Relaxed structures: SnSSe

Sheets with different numbers of (100) layers were taken from layered SnSSe, stacked as in the bulk. Indices refer to the conventional cell of the ordered crystal (C2/m). On the hexagonal axes of the simpler crystal in which S and Se aren't told apart, (100) is of the type {0001}. Each sheet stands free in vacuum, and its atoms and in-plane lattice relaxed.

SnSSe (C2/m), relaxed in HSE06+D3 (VASP):
{"group": "C2/m", "cell": {"a": 25.843, "b": 3.733, "c": 6.451, "beta": 104.34}, "sites": [["S", "4i", 0.0683, 0.5, 0.8956], ["S", "4i", 0.1817, 0.5, 0.3437], ["Se", "4i", 0.0611, 0, 0.3881], ["Se", "4i", 0.1883, 0, 0.8469], ["Sn", "4i", 0.1245, 0.5, 0.6181], ["Sn", "4i", 0.1252, 0, 0.1191]]}

SnSSe (C2/m), relaxed in rVV10 (our DFT code):
{"group": "C2/m", "cell": {"a": 24.762, "b": 3.844, "c": 6.632, "beta": 105.4}, "sites": [["S", "4i", 0.0641, 0.5, 0.8945], ["S", "4i", 0.1864, 0.5, 0.3514], ["Se", "4i", 0.0558, 0, 0.3819], ["Se", "4i", 0.1931, 0, 0.8508], ["Sn", "4i", 0.1238, 0.5, 0.6183], ["Sn", "4i", 0.1259, 0, 0.121]]}

SnSSe (C2/m), relaxed in r2SCAN+D3(BJ) (our DFT code):
{"group": "C2/m", "cell": {"a": 25.327, "b": 3.746, "c": 6.47, "beta": 104.79}, "sites": [["S", "4i", 0.0665, 0.5, 0.8947], ["S", "4i", 0.1836, 0.5, 0.3469], ["Se", "4i", 0.0592, 0, 0.3856], ["Se", "4i", 0.19, 0, 0.8487], ["Sn", "4i", 0.1243, 0.5, 0.6182], ["Sn", "4i", 0.1254, 0, 0.1198]]}

SnSSe (C2/m), relaxed in r2SCAN+D3(BJ)-ATM (our DFT code):
{"group": "C2/m", "cell": {"a": 25.513, "b": 3.749, "c": 6.475, "beta": 104.7}, "sites": [["S", "4i", 0.067, 0.5, 0.8947], ["S", "4i", 0.1831, 0.5, 0.3461], ["Se", "4i", 0.0596, 0, 0.386], ["Se", "4i", 0.1895, 0, 0.8483], ["Sn", "4i", 0.1243, 0.5, 0.618], ["Sn", "4i", 0.1253, 0, 0.1195]]}

A sheet of SnSSe (C2/m), 1 layer, relaxed in HSE06+D3 (VASP):
6
Lattice="6.4482 0 0 0 3.7316 0 0 0 16.2792" pbc="T T F"
Se 2.126 0 6.551
S 5.339 1.866 6.729
Sn 6.421 0 8.149
Sn 3.197 1.866 8.149
S 1.055 1.866 9.569
Se 4.268 0 9.748

A sheet of SnSSe (C2/m), 1 layer, relaxed in rVV10 (our DFT code):
6
Lattice="6.5895 0 0 0 3.8178 0 0 0 16.2792" pbc="T T F"
Se 2.172 0 6.502
S 5.455 1.909 6.686
Sn 6.562 0 8.149
Sn 3.267 1.909 8.149
S 1.08 1.909 9.612
Se 4.362 0 9.796

A sheet of SnSSe (C2/m), 1 layer, relaxed in r2SCAN+D3(BJ) (our DFT code):
6
Lattice="6.4638 0 0 0 3.743 0 0 0 16.2792" pbc="T T F"
Se 2.131 0 6.541
S 5.352 1.871 6.717
Sn 6.437 0 8.149
Sn 3.205 1.871 8.149
S 1.058 1.871 9.582
Se 4.278 0 9.757

A sheet of SnSSe (C2/m), 1 layer, relaxed in r2SCAN+D3(BJ)-ATM (our DFT code):
6
Lattice="6.4655 0 0 0 3.7439 0 0 0 16.2792" pbc="T T F"
Se 2.132 0 6.542
S 5.353 1.872 6.717
Sn 6.438 0 8.149
Sn 3.206 1.872 8.149
S 1.058 1.872 9.581
Se 4.279 0 9.756

A sheet of SnSSe (C2/m), 2 layers, relaxed in HSE06+D3 (VASP):
12
Lattice="6.4492 0 0 0 3.7319 0 0 0 22.2747" pbc="T T F"
Se 2.114 0 6.397
S 5.335 1.866 6.579
Sn 6.415 0 8.002
Sn 3.189 1.866 7.992
S 1.052 1.866 9.419
Se 4.257 0 9.589
Se 5.446 1.866 12.686
S 2.202 0 12.856
Sn 0.064 0 14.283
Sn 3.288 1.866 14.273
S 4.367 0 15.696
Se 1.139 1.866 15.877

A sheet of SnSSe (C2/m), 2 layers, relaxed in rVV10 (our DFT code):
12
Lattice="6.61 0 0 0 3.8304 0 0 0 22.2747" pbc="T T F"
Se 2.167 0 6.491
S 5.481 1.915 6.685
Sn 3.275 1.915 8.124
Sn 6.583 0 8.154
S 1.095 1.915 9.61
Se 4.363 0 9.778
Se 5.582 1.915 12.496
S 2.24 0 12.665
Sn 3.362 1.915 14.12
Sn 0.059 0 14.15
S 4.464 0 15.589
Se 1.167 1.915 15.783

A sheet of SnSSe (C2/m), 2 layers, relaxed in r2SCAN+D3(BJ) (our DFT code):
12
Lattice="6.4672 0 0 0 3.7448 0 0 0 22.2747" pbc="T T F"
Se 2.121 0 6.448
S 5.355 1.872 6.629
Sn 3.201 1.872 8.049
Sn 6.436 0 8.067
S 1.061 1.872 9.496
Se 4.269 0 9.659
Se 5.461 1.872 12.616
S 2.201 0 12.779
Sn 0.062 0 14.226
Sn 3.293 1.872 14.208
S 4.374 0 15.646
Se 1.141 1.872 15.827

A sheet of SnSSe (C2/m), 2 layers, relaxed in r2SCAN+D3(BJ)-ATM (our DFT code):
12
Lattice="6.4701 0 0 0 3.7466 0 0 0 22.2747" pbc="T T F"
Se 2.125 0 6.433
S 5.36 1.873 6.614
Sn 3.205 1.873 8.034
Sn 6.442 0 8.05
S 1.063 1.873 9.479
Se 4.274 0 9.643
Se 5.46 1.873 12.632
S 2.201 0 12.796
Sn 0.059 0 14.24
Sn 3.292 1.873 14.224
S 4.374 0 15.661
Se 1.139 1.873 15.841
